Relaxed structures from a DFT study of interstitial Mg in WS2 (P63/mmc)

They can include metastable forms and reference structures, such as a clean host or a free molecule. Learned potentials proposed many of the starting structures, and made any amorphous part.

A periodic cell (MgS36W18, charge +2), relaxed in r2SCAN+rVV10:
55
Lattice="9.5115 0 0 4.7557 8.2372 0 0 0 12.4942" pbc="T T T"
Mg 14.262 8.234 -0.001
S 4.758 0.922 1.62
S 3.173 3.667 1.62
S 6.343 3.667 1.617
S 9.513 3.67 1.625
S 7.93 6.412 1.625
S 11.098 6.412 1.625
S 1.601 0.931 1.654
S 7.913 0.934 1.652
S 4.76 6.391 1.652
W 3.185 1.842 3.186
W 6.322 1.841 3.186
W 9.509 1.845 3.205
W 4.753 4.558 3.187
W 7.921 4.576 3.184
W 11.096 4.577 3.183
W 6.35 7.316 3.204
W 9.509 7.325 3.183
W 12.669 7.317 3.203
S 1.597 0.926 4.748
S 4.758 0.922 4.749
S 7.918 0.925 4.749
S 3.174 3.665 4.749
S 6.341 3.665 4.75
S 9.513 3.674 4.75
S 4.757 6.401 4.749
S 7.935 6.408 4.749
S 11.093 6.409 4.749
S 3.174 1.829 7.739
S 6.332 1.829 7.738
S 9.51 1.836 7.738
S 4.754 4.564 7.738
S 7.925 4.572 7.738
S 11.092 4.572 7.738
S 6.348 7.312 7.739
S 9.508 7.314 7.739
S 12.67 7.311 7.74
W 1.598 0.92 9.284
W 4.758 0.912 9.305
W 7.917 0.921 9.283
W 3.171 3.661 9.304
W 6.345 3.661 9.304
W 9.514 3.679 9.301
W 4.758 6.392 9.283
W 7.944 6.396 9.302
W 11.081 6.395 9.302
S 9.508 1.845 10.835
S 6.354 7.305 10.836
S 12.664 7.307 10.833
S 3.17 1.826 10.862
S 6.337 1.826 10.862
S 4.754 4.567 10.863
S 7.923 4.57 10.871
S 11.094 4.57 10.868
S 9.509 7.315 10.867

A periodic cell (MgS36W18), relaxed in r2SCAN+rVV10:
55
Lattice="9.5115 0 0 4.7557 8.2372 0 0 0 12.4942" pbc="T T T"
S 4.763 0.929 1.637
S 3.188 3.664 1.641
S 6.329 3.66 1.643
S 9.512 3.668 1.639
S 4.755 6.405 1.649
S 7.929 6.407 1.644
S 11.089 6.406 1.646
S 1.605 0.93 1.658
S 7.919 0.923 1.656
W 3.192 1.841 3.22
W 6.329 1.835 3.224
W 9.512 1.842 3.216
W 4.755 4.583 3.229
W 7.915 4.565 3.2
W 11.101 4.559 3.199
W 6.343 7.324 3.217
W 9.499 7.339 3.203
W 12.675 7.321 3.219
S 1.592 0.926 4.774
S 4.76 0.919 4.78
S 7.931 0.922 4.778
S 3.181 3.669 4.78
S 6.331 3.664 4.775
S 9.512 3.671 4.762
S 4.759 6.422 4.783
S 7.933 6.402 4.765
S 11.082 6.4 4.763
S 3.186 1.837 7.724
S 6.334 1.836 7.723
S 9.508 1.815 7.705
S 4.755 4.566 7.726
S 7.936 4.573 7.713
S 11.085 4.568 7.708
S 6.336 7.315 7.709
S 9.507 7.318 7.708
S 12.675 7.311 7.714
W 1.592 0.916 9.268
W 4.768 0.898 9.284
W 7.924 0.914 9.27
W 3.166 3.678 9.289
W 6.351 3.672 9.287
W 9.512 3.653 9.259
W 4.755 6.395 9.272
W 7.937 6.403 9.264
W 11.074 6.396 9.268
S 3.178 1.831 10.841
S 6.338 1.831 10.843
S 9.513 1.831 10.839
S 4.755 4.57 10.849
S 7.938 4.577 10.845
S 11.079 4.573 10.846
S 6.347 7.315 10.832
S 12.66 7.307 10.828
S 9.504 7.308 10.851
Mg 14.262 8.235 12.493

A periodic cell (MgS36W18, charge +1, atomic moments summing to 0.8 μB), relaxed in r2SCAN+rVV10:
55
Lattice="9.5115 0 0 4.7557 8.2372 0 0 0 12.4942" pbc="T T T"
S 4.76 0.926 1.629
S 3.18 3.666 1.63
S 6.336 3.663 1.629
S 9.512 3.668 1.631
S 7.929 6.41 1.634
S 11.093 6.409 1.635
S 1.604 0.93 1.657
S 7.916 0.928 1.654
S 4.757 6.399 1.651
W 3.188 1.842 3.203
W 6.326 1.838 3.205
W 9.51 1.843 3.21
W 4.754 4.569 3.208
W 7.919 4.572 3.191
W 11.098 4.569 3.19
W 6.347 7.32 3.211
W 9.504 7.33 3.192
W 12.671 7.319 3.211
S 1.595 0.926 4.761
S 4.759 0.92 4.763
S 7.925 0.923 4.763
S 3.176 3.668 4.764
S 6.337 3.664 4.762
S 9.512 3.673 4.755
S 4.758 6.411 4.765
S 7.934 6.405 4.756
S 11.087 6.404 4.755
S 3.18 1.833 7.732
S 6.333 1.832 7.731
S 9.509 1.827 7.723
S 4.754 4.564 7.733
S 7.929 4.573 7.726
S 11.09 4.569 7.723
S 6.342 7.314 7.724
S 9.507 7.317 7.724
S 12.672 7.311 7.727
W 1.595 0.918 9.277
W 4.762 0.907 9.296
W 7.92 0.917 9.277
W 3.169 3.668 9.297
W 6.348 3.665 9.297
W 9.513 3.668 9.28
W 4.757 6.394 9.277
W 7.94 6.399 9.282
W 11.078 6.395 9.284
S 9.51 1.838 10.837
S 6.351 7.31 10.834
S 12.662 7.307 10.83
S 3.173 1.828 10.853
S 6.338 1.828 10.854
S 4.755 4.569 10.856
S 7.93 4.574 10.858
S 11.087 4.571 10.857
S 9.506 7.311 10.858
Mg 14.264 8.235 12.492

A periodic cell (MgS76W38), relaxed in r2SCAN+rVV10:
115
Lattice="-11.0967 -8.2372 0 -12.6819 5.4914 0 -6.341 0 -12.4942" pbc="T T T"
S -15.835 -7.308 -10.863
S -23.784 -4.562 -10.898
S -20.614 -4.572 -10.894
S -17.435 -4.575 -10.887
S -14.255 -4.57 -10.9
S -25.357 -1.815 -10.892
S -22.193 -1.821 -10.908
S -19.019 -1.835 -10.897
S -15.846 -1.833 -10.9
S -12.672 -1.821 -10.902
S -9.504 -1.822 -10.886
S -23.766 0.926 -10.897
S -20.601 0.915 -10.895
S -17.439 0.914 -10.893
S -14.271 0.926 -10.901
S -11.099 0.927 -10.898
S -7.938 0.928 -10.859
S -19.022 3.652 -10.862
S -15.854 3.669 -10.886
W -17.437 -6.394 -9.301
W -14.245 -6.383 -9.308
W -19.025 -3.663 -9.331
W -15.841 -3.662 -9.332
W -12.675 -3.652 -9.337
W -25.365 -3.645 -9.33
W -22.197 -3.645 -9.337
W -23.768 -0.905 -9.335
W -20.61 -0.917 -9.337
W -17.433 -0.916 -9.337
W -14.263 -0.907 -9.342
W -11.091 -0.9 -9.332
W -7.929 -0.912 -9.299
W -22.182 1.835 -9.33
W -19.021 1.821 -9.309
W -15.856 1.833 -9.332
W -12.685 1.84 -9.339
W -9.528 1.843 -9.311
W -17.435 4.578 -9.3
S -20.618 -4.563 -7.763
S -17.434 -4.559 -7.762
S -14.251 -4.558 -7.759
S -11.09 -4.567 -7.775
S -25.348 -1.818 -7.763
S -22.192 -1.824 -7.771
S -19.018 -1.83 -7.777
S -15.843 -1.826 -7.779
S -12.678 -1.82 -7.777
S -9.521 -1.829 -7.759
S -20.608 0.906 -7.763
S -17.433 0.905 -7.766
S -14.266 0.921 -7.778
S -11.11 0.925 -7.763
S -15.84 3.659 -7.76
S -12.684 3.67 -7.777
S -15.841 -7.31 -7.746
S -7.934 0.927 -7.745
S -19.023 3.656 -7.739
S -11.096 -6.401 -4.755
S -17.436 -6.416 -4.717
S -14.28 -6.405 -4.734
S -22.186 -3.673 -4.749
S -19.01 -3.671 -4.731
S -15.853 -3.667 -4.716
S -12.687 -3.651 -4.728
S -9.512 -3.652 -4.731
S -20.598 -0.916 -4.735
S -17.441 -0.926 -4.717
S -14.276 -0.92 -4.715
S -11.102 -0.916 -4.717
S -7.928 -0.922 -4.723
S -4.772 -0.928 -4.731
S -19.03 1.821 -4.719
S -15.869 1.813 -4.735
S -12.686 1.813 -4.732
S -9.502 1.817 -4.731
S -14.279 4.564 -4.748
W -12.685 -7.324 -3.194
W -20.592 -4.589 -3.183
W -17.435 -4.586 -3.155
W -14.264 -4.579 -3.162
W -11.099 -4.566 -3.185
W -7.938 -4.581 -3.164
W -22.191 -1.833 -3.195
W -19.028 -1.846 -3.162
W -15.857 -1.839 -3.152
W -12.687 -1.83 -3.157
W -9.51 -1.829 -3.157
W -6.352 -1.841 -3.159
W -17.444 0.906 -3.157
W -14.279 0.916 -3.162
W -11.095 0.917 -3.163
W -7.923 0.9 -3.157
W -4.755 0.9 -3.164
W -15.875 3.637 -3.186
W -12.682 3.648 -3.193
S -14.266 -6.415 -1.608
S -11.098 -6.398 -1.632
S -22.182 -3.673 -1.635
S -19.021 -3.673 -1.596
S -15.848 -3.672 -1.593
S -12.681 -3.66 -1.601
S -9.519 -3.661 -1.599
S -6.354 -3.672 -1.597
S -20.615 -0.923 -1.608
S -17.448 -0.925 -1.592
S -14.273 -0.912 -1.594
S -11.1 -0.911 -1.597
S -7.927 -0.925 -1.586
S -4.762 -0.931 -1.602
S -15.865 1.824 -1.594
S -12.684 1.83 -1.607
S -9.506 1.826 -1.6
S -6.336 1.816 -1.596
S -14.285 4.562 -1.631
Mg -0.001 0 0

A periodic cell (MgS76W38, charge +1, atomic moments summing to 0.7 μB), relaxed in r2SCAN+rVV10:
115
Lattice="-11.0967 -8.2372 0 -12.6819 5.4914 0 -6.341 0 -12.4942" pbc="T T T"
S -15.833 -7.307 -10.867
S -23.785 -4.565 -10.909
S -20.615 -4.568 -10.905
S -17.435 -4.574 -10.896
S -14.255 -4.567 -10.908
S -25.355 -1.818 -10.904
S -22.192 -1.824 -10.916
S -19.02 -1.835 -10.909
S -15.847 -1.833 -10.911
S -12.675 -1.82 -10.912
S -9.507 -1.823 -10.896
S -23.768 0.925 -10.909
S -20.605 0.911 -10.905
S -17.437 0.91 -10.904
S -14.273 0.923 -10.911
S -11.104 0.926 -10.906
S -7.942 0.93 -10.865
S -19.022 3.645 -10.865
S -15.854 3.667 -10.896
W -14.265 -0.909 -9.352
W -17.437 -6.391 -9.311
W -14.242 -6.385 -9.325
W -19.025 -3.661 -9.342
W -15.843 -3.66 -9.343
W -12.674 -3.65 -9.348
W -25.364 -3.649 -9.342
W -22.198 -3.649 -9.348
W -23.769 -0.907 -9.348
W -20.609 -0.918 -9.348
W -17.434 -0.919 -9.348
W -11.095 -0.902 -9.343
W -7.934 -0.915 -9.31
W -22.185 1.834 -9.342
W -19.022 1.81 -9.325
W -15.857 1.831 -9.342
W -12.688 1.839 -9.349
W -9.533 1.847 -9.326
W -17.43 4.575 -9.31
S -15.838 -7.309 -7.761
S -20.618 -4.562 -7.775
S -17.434 -4.558 -7.771
S -14.251 -4.559 -7.775
S -11.091 -4.568 -7.786
S -25.347 -1.819 -7.776
S -22.192 -1.825 -7.784
S -19.02 -1.83 -7.787
S -15.845 -1.826 -7.788
S -12.68 -1.82 -7.788
S -9.523 -1.83 -7.771
S -20.609 0.905 -7.776
S -17.433 0.903 -7.777
S -14.268 0.918 -7.788
S -11.111 0.926 -7.776
S -7.938 0.929 -7.761
S -19.023 3.65 -7.758
S -15.841 3.658 -7.771
S -12.684 3.669 -7.787
S -17.436 -6.414 -4.707
S -14.28 -6.403 -4.724
S -11.097 -6.396 -4.736
S -22.182 -3.674 -4.733
S -19.009 -3.671 -4.718
S -15.852 -3.664 -4.706
S -9.511 -3.651 -4.719
S -12.687 -3.648 -4.717
S -20.597 -0.915 -4.723
S -17.44 -0.925 -4.707
S -14.275 -0.919 -4.706
S -11.1 -0.916 -4.707
S -7.928 -0.921 -4.71
S -4.773 -0.926 -4.718
S -19.029 1.823 -4.708
S -15.869 1.813 -4.719
S -12.685 1.813 -4.723
S -9.502 1.816 -4.719
S -14.282 4.563 -4.733
W -12.69 -7.32 -3.184
W -20.587 -4.593 -3.168
W -14.264 -4.577 -3.152
W -11.098 -4.556 -3.169
W -7.935 -4.579 -3.152
W -22.186 -1.83 -3.184
W -19.025 -1.843 -3.151
W -14.277 0.915 -3.151
W -11.095 0.916 -3.152
W -4.756 0.903 -3.152
W -15.878 3.639 -3.169
W -12.683 3.646 -3.183
W -17.432 -4.585 -3.145
W -15.855 -1.837 -3.142
W -12.686 -1.826 -3.146
W -9.511 -1.828 -3.146
W -6.351 -1.839 -3.147
W -17.446 0.905 -3.146
W -7.922 0.904 -3.146
S -14.266 -6.413 -1.598
S -11.098 -6.391 -1.629
S -22.178 -3.676 -1.63
S -19.016 -3.672 -1.588
S -15.847 -3.669 -1.583
S -12.683 -3.655 -1.59
S -9.515 -3.657 -1.589
S -6.352 -3.671 -1.585
S -20.613 -0.922 -1.598
S -17.445 -0.925 -1.582
S -14.273 -0.912 -1.583
S -11.1 -0.911 -1.585
S -7.928 -0.922 -1.579
S -4.765 -0.927 -1.59
S -15.865 1.821 -1.587
S -12.685 1.829 -1.598
S -9.505 1.823 -1.59
S -6.335 1.819 -1.585
S -14.287 4.561 -1.627
Mg -0.001 0 0

A periodic cell (MgS76W38, charge +2), relaxed in r2SCAN+rVV10:
115
Lattice="-11.0967 -8.2372 0 -12.6819 5.4914 0 -6.341 0 -12.4942" pbc="T T T"
S -15.831 -7.306 -10.868
S -23.784 -4.568 -10.912
S -20.615 -4.565 -10.909
S -17.435 -4.574 -10.9
S -14.255 -4.563 -10.908
S -25.352 -1.823 -10.908
S -22.191 -1.826 -10.915
S -19.02 -1.834 -10.912
S -15.848 -1.833 -10.912
S -12.676 -1.82 -10.913
S -9.509 -1.824 -10.9
S -23.77 0.924 -10.912
S -20.608 0.909 -10.909
S -17.434 0.906 -10.909
S -14.273 0.921 -10.912
S -11.109 0.924 -10.908
S -7.946 0.931 -10.867
S -19.022 3.64 -10.867
S -15.853 3.665 -10.9
W -22.197 -3.653 -9.351
W -12.673 -3.65 -9.351
W -23.771 -0.909 -9.351
W -20.607 -0.918 -9.351
W -17.434 -0.921 -9.351
W -14.266 -0.911 -9.353
W -12.69 1.838 -9.351
W -17.436 -6.389 -9.316
W -14.24 -6.388 -9.338
W -25.364 -3.653 -9.345
W -19.024 -3.66 -9.346
W -15.846 -3.659 -9.346
W -11.097 -0.906 -9.346
W -7.937 -0.918 -9.316
W -22.188 1.834 -9.346
W -19.021 1.804 -9.337
W -15.856 1.831 -9.345
W -9.537 1.849 -9.338
W -17.425 4.573 -9.316
S -15.835 -7.309 -7.773
S -20.617 -4.564 -7.783
S -17.434 -4.561 -7.775
S -14.252 -4.562 -7.783
S -11.092 -4.57 -7.789
S -25.349 -1.821 -7.782
S -22.191 -1.826 -7.789
S -19.021 -1.83 -7.789
S -15.846 -1.828 -7.789
S -12.681 -1.821 -7.789
S -9.521 -1.83 -7.775
S -20.608 0.906 -7.782
S -17.434 0.903 -7.782
S -14.269 0.916 -7.789
S -11.11 0.926 -7.783
S -7.941 0.929 -7.773
S -19.022 3.646 -7.772
S -15.842 3.658 -7.775
S -12.683 3.667 -7.788
S -17.436 -6.413 -4.709
S -14.277 -6.404 -4.722
S -11.097 -6.392 -4.725
S -22.178 -3.675 -4.725
S -19.009 -3.672 -4.715
S -15.85 -3.662 -4.708
S -9.511 -3.652 -4.715
S -12.685 -3.649 -4.716
S -20.598 -0.915 -4.722
S -17.438 -0.924 -4.708
S -14.273 -0.918 -4.708
S -11.098 -0.916 -4.709
S -7.928 -0.919 -4.708
S -4.77 -0.925 -4.715
S -19.028 1.824 -4.708
S -15.867 1.816 -4.715
S -12.685 1.815 -4.723
S -9.503 1.818 -4.715
S -14.285 4.563 -4.725
W -12.694 -7.318 -3.181
W -20.583 -4.595 -3.16
W -14.263 -4.576 -3.152
W -7.932 -4.579 -3.151
W -11.098 -4.549 -3.16
W -22.182 -1.828 -3.182
W -19.023 -1.84 -3.151
W -14.273 0.913 -3.152
W -11.095 0.915 -3.151
W -4.755 0.907 -3.152
W -15.879 3.642 -3.16
W -12.683 3.644 -3.181
W -17.429 -4.583 -3.146
W -15.853 -1.834 -3.144
W -12.685 -1.825 -3.146
W -9.512 -1.828 -3.146
W -6.348 -1.837 -3.146
W -17.446 0.905 -3.146
W -7.922 0.908 -3.146
S -14.266 -6.411 -1.597
S -11.097 -6.386 -1.631
S -22.174 -3.677 -1.63
S -19.011 -3.67 -1.589
S -15.846 -3.666 -1.585
S -12.685 -3.652 -1.589
S -9.511 -3.654 -1.588
S -6.349 -3.67 -1.585
S -20.61 -0.921 -1.597
S -17.443 -0.926 -1.585
S -14.271 -0.913 -1.585
S -11.099 -0.911 -1.585
S -7.928 -0.919 -1.582
S -4.767 -0.923 -1.589
S -15.864 1.818 -1.589
S -12.685 1.828 -1.597
S -9.505 1.819 -1.589
S -6.335 1.823 -1.585
S -14.289 4.56 -1.63
Mg -0.001 0 -0.002

A periodic cell (MgS36W18, charge +2), relaxed in HSE06:
55
Lattice="9.5115 0 0 4.7557 8.2372 0 0 0 12.4942" pbc="T T T"
S 4.757 0.921 1.631
S 3.172 3.667 1.631
S 6.344 3.667 1.628
S 9.513 3.669 1.637
S 7.929 6.411 1.637
S 11.097 6.411 1.637
S 1.598 0.928 1.661
S 7.915 0.931 1.659
S 4.759 6.394 1.66
W 3.182 1.839 3.181
W 6.322 1.84 3.182
W 9.507 1.843 3.202
W 4.752 4.559 3.183
W 7.921 4.576 3.182
W 11.095 4.576 3.182
W 6.347 7.316 3.201
W 9.508 7.325 3.181
W 12.669 7.317 3.2
S 1.597 0.926 4.734
S 4.757 0.923 4.734
S 7.917 0.925 4.734
S 3.175 3.664 4.734
S 6.34 3.664 4.735
S 9.513 3.673 4.736
S 4.756 6.4 4.734
S 7.934 6.408 4.735
S 11.092 6.408 4.734
S 3.175 1.829 7.753
S 6.333 1.83 7.752
S 9.51 1.837 7.753
S 4.754 4.564 7.752
S 7.927 4.573 7.753
S 11.092 4.573 7.753
S 6.349 7.312 7.753
S 9.509 7.314 7.754
S 12.67 7.311 7.754
W 1.598 0.92 9.288
W 4.759 0.913 9.306
W 7.92 0.922 9.286
W 3.172 3.662 9.306
W 6.346 3.662 9.306
W 9.514 3.678 9.305
W 4.76 6.394 9.286
W 7.944 6.398 9.306
W 11.085 6.397 9.306
S 9.508 1.842 10.828
S 6.352 7.307 10.829
S 12.668 7.309 10.825
S 3.17 1.826 10.851
S 6.338 1.826 10.851
S 4.754 4.569 10.851
S 7.923 4.57 10.86
S 11.095 4.57 10.857
S 9.509 7.316 10.856
Mg 14.263 8.235 12.492

A periodic cell (MgS36W18, charge +1, net moment 1 μB), relaxed in HSE06:
55
Lattice="9.5115 0 0 4.7557 8.2372 0 0 0 12.4942" pbc="T T T"
S 4.76 0.925 1.643
S 3.18 3.665 1.644
S 6.336 3.663 1.643
S 9.512 3.668 1.645
S 7.928 6.409 1.647
S 11.093 6.409 1.648
S 1.602 0.928 1.666
S 7.917 0.926 1.663
S 4.756 6.401 1.66
W 3.185 1.84 3.202
W 6.327 1.837 3.204
W 9.509 1.84 3.208
W 4.753 4.57 3.207
W 7.918 4.571 3.191
W 11.097 4.568 3.191
W 6.344 7.32 3.208
W 9.503 7.329 3.192
W 12.672 7.319 3.209
S 1.594 0.926 4.747
S 4.759 0.92 4.75
S 6.336 3.663 4.749
S 9.512 3.672 4.741
S 7.932 6.405 4.743
S 11.087 6.404 4.742
S 7.924 0.923 4.75
S 3.176 3.667 4.75
S 4.757 6.41 4.752
S 3.18 1.833 7.746
S 6.334 1.832 7.745
S 9.509 1.827 7.736
S 4.755 4.566 7.746
S 7.931 4.574 7.739
S 11.09 4.57 7.737
S 6.343 7.314 7.737
S 9.508 7.317 7.738
S 12.673 7.312 7.74
W 1.595 0.918 9.279
W 4.764 0.908 9.296
W 7.923 0.917 9.279
W 3.17 3.669 9.297
W 6.349 3.666 9.296
W 9.514 3.667 9.281
W 4.758 6.397 9.28
W 7.94 6.4 9.284
W 11.081 6.397 9.286
S 3.174 1.828 10.839
S 6.339 1.828 10.841
S 9.511 1.836 10.828
S 4.755 4.57 10.843
S 7.931 4.574 10.845
S 11.087 4.572 10.844
S 6.35 7.312 10.825
S 9.507 7.312 10.845
S 12.665 7.309 10.821
Mg 14.265 8.236 12.491

A periodic cell (MgS36W18), relaxed in HSE06:
55
Lattice="9.5115 0 0 4.7557 8.2372 0 0 0 12.4942" pbc="T T T"
S 1.603 0.927 1.667
S 4.762 0.929 1.65
S 7.92 0.921 1.665
S 3.188 3.663 1.655
S 6.327 3.659 1.657
S 9.511 3.667 1.653
S 4.754 6.408 1.658
S 7.928 6.406 1.658
S 11.089 6.406 1.66
W 3.189 1.84 3.219
W 6.33 1.833 3.222
W 9.51 1.838 3.213
W 4.754 4.584 3.228
W 7.914 4.564 3.201
W 11.1 4.558 3.199
W 6.34 7.324 3.215
W 9.498 7.338 3.203
W 12.676 7.322 3.217
S 9.512 3.67 4.747
S 11.082 6.4 4.748
S 1.591 0.926 4.76
S 4.76 0.919 4.766
S 7.93 0.922 4.765
S 3.182 3.668 4.765
S 6.329 3.662 4.761
S 4.758 6.422 4.77
S 7.931 6.402 4.75
S 3.185 1.837 7.739
S 6.335 1.835 7.737
S 9.508 1.816 7.717
S 4.755 4.567 7.74
S 7.938 4.575 7.727
S 11.085 4.569 7.723
S 6.337 7.316 7.722
S 9.507 7.318 7.722
S 12.676 7.311 7.727
W 1.59 0.915 9.27
W 4.769 0.899 9.285
W 7.927 0.914 9.272
W 3.167 3.679 9.288
W 6.353 3.673 9.287
W 9.513 3.652 9.26
W 4.757 6.399 9.274
W 7.937 6.405 9.265
W 11.077 6.397 9.269
S 3.178 1.831 10.827
S 6.339 1.831 10.829
S 9.513 1.829 10.83
S 4.756 4.57 10.835
S 7.939 4.578 10.831
S 11.079 4.574 10.833
S 6.346 7.317 10.823
S 9.505 7.308 10.837
S 12.663 7.31 10.819
Mg 14.264 8.236 12.492

A periodic cell (MgS36W18, charge +2), relaxed in DD-RSH-CAM:
55
Lattice="9.5115 0 0 4.7557 8.2372 0 0 0 12.4942" pbc="T T T"
S 4.758 0.922 1.627
S 3.173 3.667 1.626
S 6.344 3.668 1.623
S 9.513 3.669 1.632
S 7.93 6.411 1.632
S 11.097 6.412 1.633
S 1.599 0.929 1.659
S 7.915 0.932 1.657
S 4.76 6.394 1.657
W 3.182 1.84 3.179
W 6.322 1.84 3.18
W 9.507 1.843 3.2
W 4.753 4.559 3.18
W 7.921 4.576 3.18
W 11.095 4.576 3.18
W 6.348 7.316 3.2
W 9.508 7.325 3.179
W 12.669 7.317 3.198
S 1.597 0.926 4.734
S 4.758 0.924 4.734
S 7.918 0.925 4.735
S 3.175 3.664 4.735
S 6.34 3.664 4.736
S 9.513 3.674 4.736
S 4.757 6.4 4.735
S 7.935 6.408 4.736
S 11.093 6.408 4.735
S 3.175 1.829 7.752
S 6.332 1.829 7.752
S 9.51 1.837 7.752
S 4.754 4.564 7.752
S 7.926 4.573 7.752
S 11.091 4.573 7.753
S 6.349 7.312 7.752
S 9.509 7.313 7.753
S 12.67 7.311 7.753
W 1.598 0.92 9.289
W 4.759 0.912 9.308
W 7.919 0.922 9.288
W 3.171 3.662 9.308
W 6.346 3.662 9.307
W 9.514 3.678 9.307
W 4.76 6.394 9.288
W 7.944 6.397 9.308
W 11.084 6.397 9.308
S 9.508 1.842 10.831
S 6.352 7.307 10.831
S 12.668 7.309 10.828
S 3.17 1.825 10.855
S 6.337 1.826 10.855
S 4.754 4.568 10.855
S 7.923 4.57 10.864
S 11.094 4.57 10.861
S 9.509 7.316 10.861
Mg 14.263 8.235 12.492

A periodic cell (MgS36W18, charge +1, net moment 1 μB), relaxed in DD-RSH-CAM:
55
Lattice="9.5115 0 0 4.7557 8.2372 0 0 0 12.4942" pbc="T T T"
S 4.759 0.925 1.641
S 3.179 3.665 1.642
S 6.335 3.663 1.641
S 9.511 3.668 1.643
S 7.928 6.409 1.645
S 11.092 6.409 1.646
S 1.603 0.93 1.668
S 7.915 0.927 1.666
S 4.756 6.398 1.663
W 3.189 1.842 3.203
W 6.327 1.839 3.205
W 9.511 1.843 3.21
W 4.755 4.569 3.208
W 7.919 4.572 3.191
W 11.099 4.569 3.19
W 6.348 7.321 3.211
W 9.505 7.331 3.192
W 12.672 7.319 3.211
S 1.594 0.925 4.749
S 9.511 3.672 4.743
S 7.933 6.404 4.745
S 11.086 6.404 4.744
S 4.758 0.919 4.752
S 7.924 0.923 4.752
S 3.175 3.667 4.752
S 6.337 3.664 4.751
S 4.757 6.41 4.753
S 3.181 1.834 7.744
S 6.334 1.833 7.743
S 9.51 1.827 7.734
S 4.755 4.565 7.745
S 7.93 4.573 7.737
S 11.091 4.57 7.735
S 6.343 7.314 7.736
S 9.508 7.318 7.736
S 12.673 7.312 7.739
W 1.595 0.918 9.277
W 4.762 0.906 9.296
W 7.919 0.917 9.277
W 3.168 3.668 9.297
W 6.348 3.665 9.297
W 9.512 3.668 9.28
W 4.756 6.394 9.277
W 7.94 6.399 9.282
W 11.078 6.395 9.284
S 3.174 1.829 10.841
S 6.339 1.828 10.842
S 9.511 1.839 10.826
S 4.756 4.57 10.845
S 7.931 4.574 10.847
S 11.088 4.572 10.845
S 6.352 7.311 10.822
S 9.507 7.312 10.847
S 12.663 7.307 10.819
Mg 14.264 8.235 12.492

A periodic cell (MgS36W18), relaxed in DD-RSH-CAM:
55
Lattice="9.5115 0 0 4.7557 8.2372 0 0 0 12.4942" pbc="T T T"
S 4.762 0.929 1.648
S 1.605 0.929 1.669
S 7.918 0.923 1.668
S 3.187 3.663 1.653
S 6.328 3.659 1.655
S 9.511 3.667 1.65
S 4.754 6.404 1.661
S 7.928 6.406 1.656
S 11.088 6.406 1.658
W 3.193 1.842 3.22
W 6.33 1.835 3.224
W 9.513 1.842 3.216
W 4.755 4.584 3.229
W 7.916 4.565 3.2
W 11.101 4.559 3.199
W 6.344 7.324 3.217
W 9.5 7.34 3.203
W 12.676 7.321 3.219
S 1.591 0.926 4.762
S 4.759 0.918 4.768
S 7.93 0.921 4.767
S 3.18 3.668 4.768
S 6.33 3.663 4.764
S 9.511 3.671 4.75
S 4.758 6.421 4.771
S 7.932 6.401 4.753
S 11.081 6.4 4.751
S 3.187 1.838 7.736
S 6.335 1.836 7.734
S 9.509 1.816 7.716
S 4.756 4.567 7.737
S 7.937 4.574 7.724
S 11.086 4.569 7.72
S 6.337 7.316 7.721
S 9.507 7.319 7.719
S 12.676 7.311 7.726
W 1.591 0.916 9.268
W 4.767 0.898 9.284
W 7.923 0.914 9.27
W 3.165 3.678 9.289
W 6.351 3.672 9.287
W 9.512 3.653 9.259
W 4.755 6.395 9.272
W 7.937 6.403 9.264
W 11.074 6.395 9.268
S 3.179 1.832 10.829
S 6.339 1.831 10.832
S 9.514 1.831 10.827
S 4.756 4.57 10.838
S 7.939 4.578 10.833
S 11.08 4.574 10.835
S 6.348 7.316 10.82
S 9.505 7.309 10.839
S 12.661 7.308 10.817
Mg 14.262 8.235 12.493
